Relaxed structures: KF

Films of KF with (001) faces were cut to different thicknesses. Each has the bulk's composition, and bare surfaces. The in-plane lattice was held at the bulk's, and all atoms relaxed.

The (001) surface of KF (Fm-3m), 5.4 Å film, relaxed in PBE (VASP):
4
Lattice="3.8336 0 0 0 3.8336 0 0 0 15.7076" pbc="T T F"
F 0 0 6.546
K 1.917 1.917 6.505
K 0 0 9.203
F 1.917 1.917 9.162

The (001) surface of KF (Fm-3m), 8.1 Å film, relaxed in PBE (VASP):
6
Lattice="3.8336 0 0 0 3.8336 0 0 0 18.4152" pbc="T T F"
F 0 0 6.524
K 1.917 1.917 6.504
K 0 0 9.208
F 1.917 1.917 9.208
F 0 0 11.892
K 1.917 1.917 11.911

The (001) surface of KF (Fm-3m), 10.8 Å film, relaxed in PBE (VASP):
8
Lattice="3.8336 0 0 0 3.8336 0 0 0 21.1228" pbc="T T F"
F 0 0 6.521
K 1.917 1.917 6.496
K 0 0 9.205
F 1.917 1.917 9.189
F 0 0 11.934
K 1.917 1.917 11.918
K 0 0 14.627
F 1.917 1.917 14.601

The (001) surface of KF (Fm-3m), 13.5 Å film, relaxed in PBE (VASP):
10
Lattice="3.8336 0 0 0 3.8336 0 0 0 23.8304" pbc="T T F"
F 0 0 6.515
K 1.917 1.917 6.491
K 0 0 9.197
F 1.917 1.917 9.186
F 0 0 11.915
K 1.917 1.917 11.915
K 0 0 14.633
F 1.917 1.917 14.645
F 0 0 17.316
K 1.917 1.917 17.34
